ZrTiZn4Al10 (P-1)

ZrTiZn4Al10 was derived from TiZn2Al5 (C2/m) by replacing 50% of the Ti by Zr in an ordered pattern.

Our DFT code relaxed the cell in r2SCAN, with our DFT code's soft PAW datasets, plane waves to 500 eV, Gaussian smearing of 0.1 eV. A copy was also relaxed with the hybrid HSE06 (our DFT code).

Computing times, on virtual CPUs of a shared Intel Xeon server
Method | k-points | One run
r2SCAN (our DFT code) | 6×6×4 | 3.1 min on 2 CPUs
r2SCAN (VASP) | 6×6×4 | not given
r2SCAN+SOC (our DFT code) | 6×6×4 | 2 min on 4 CPUs
HSE06 (our DFT code) | 6×6×4 | 2.6 min on 6 CPUs
One run is the wall time to compute the 16-atom cell from scratch, at fixed geometry with those k-points, plus any analysis of its bands, orbitals and charges, which differs between methods.

HSE06 tends to make a metal's bands too wide and its moments too large, so a GGA is often nearer to measurement. The density of states is a broadened average over interpolated bands, and can be 20% or more from the value at the Fermi level itself.

The crystal is triclinic (P-1). Its primitive cell in extended XYZ format, in Å:
16
Lattice="0.4637 -3.9063 3.9 -0.4802 3.9121 3.9079 -8.3426 -1.9138 -1.9363" pbc="T T T"
Al 0.232 -1.953 1.95
Al -0.24 1.956 1.954
Al -6.472 0.256 1.969
Al -6.006 -3.63 1.973
Al -2.353 1.722 3.899
Al -1.887 -2.164 3.903
Al -2.107 -0.215 1.977
Al -2.108 -0.207 5.823
Al -6.251 -1.701 0.049
Al -6.252 -1.693 3.894
Zr 0 0 0
Ti -0.008 0.003 3.904
Zn -4.323 1.849 1.943
Zn -3.844 -2.09 1.971
Zn -4.515 0.182 3.9
Zn -4.036 -3.757 3.929

Formation energy (eV/atom): r2SCAN gives −0.173, HSE06 gives −0.184
Volume per atom (Å³): r2SCAN gives 16.36, HSE06 gives 16.62
Density of states within 0.4 eV of E_F (states/eV per atom): r2SCAN gives 0.31, HSE06 gives 0.25

It has no band gap in r2SCAN. It has none in HSE06 either.

The machine-learned potential PET-OMAD-S relaxes the crystal into a higher symmetry, or very nearly so. Its r2SCAN energy of mixing from TiZn2Al5 and ZrZn2Al5 in the C2/m structure is +7 meV/atom.